Hg3Zn3S2Se4 (Cm)

This crystal was modelled from Cd3Zn3S2Se4 (Cm; itself made from CdSe by substitution) by replacing Cd by Hg.

How was it computed?
HSE06: hybrid DFT (VASP), gave the structure
r2SCAN: meta-GGA DFT (VASP), relaxed for itself
MACE-MPA-0: machine-learned potential, relaxed for itself

Computing times, on virtual CPUs of a shared Intel Xeon server
Method | k-points | One run
HSE06 (VASP) | 3×3×2 | 5.1 min on 16 CPUs
r2SCAN (VASP) | 6×6×3 | 4 min on 8 CPUs
HSEsol (VASP) | 3×3×2 | 3.8 min on 16 CPUs
MACE-MPA-0 | n/a | under 1 s on 1 CPU
One run is the wall time to compute the 12-atom cell from scratch, at fixed geometry with those k-points, plus any analysis of its bands, orbitals and charges, which differs between methods. Semilocal runs correct the energies, forces and stresses of HSE06 (VASP) for a coarse k-mesh, and a single run's time leaves them out.

Spin-orbit coupling is left out of the properties listed below, though the crystal holds Hg. The formation energy's elemental references include the S8 molecule. The HSE06 k-mesh is coarse, which can put its gap about 0.1 eV off.

Where are the atoms?
data_Hg3Zn3S2Se4
_symmetry_space_group_name_H-M 'Cm'
_symmetry_Int_Tables_number 8
_cell_length_a 15.331
_cell_length_b 4.128
_cell_length_c 9.868
_cell_angle_alpha 90
_cell_angle_beta 105.51
_cell_angle_gamma 90
loop_
_atom_site_label
_atom_site_fract_x
_atom_site_fract_y
_atom_site_fract_z
S1 0.1724 0 0.4753
S2 0.5667 0 0.7736
Zn1 0.4511 0 0.8907
Zn2 0.391 0 0.2695
Zn3 0.1075 0 0.2306
Se1 0.8577 0 0.8205
Se2 0.2351 0 0.1177
Se3 0.515 0 0.1515
Se4 0.9025 0 0.4109
Hg1 0.7258 0 0.9475
Hg2 0.0532 0 0.617
Hg3 0.7734 0 0.5434

What does the calculation predict?
Method | Band gap (eV) | Formation energy (eV/atom) | Volume per atom (Å³) | Bulk modulus (GPa)
HSE06 | 1.11 | −0.557 | 25.07 | n/a
r2SCAN | 0.54 | −0.525 | 24.89 | n/a
MACE-MPA-0 | n/a | −0.443 | 25.94 | 50

In HSE06 the gap is direct; the valence edge is mainly Se p. PBEsol in the program VASP disagrees on the band gap, giving 0.10 eV. Local-orbital PBEsol in the program SIESTA disagrees on the band gap, giving 0.21 eV.

What is known of its stability?
At 0 K, MACE-MPA-0 finds no imaginary vibration in a supercell of 24 atoms.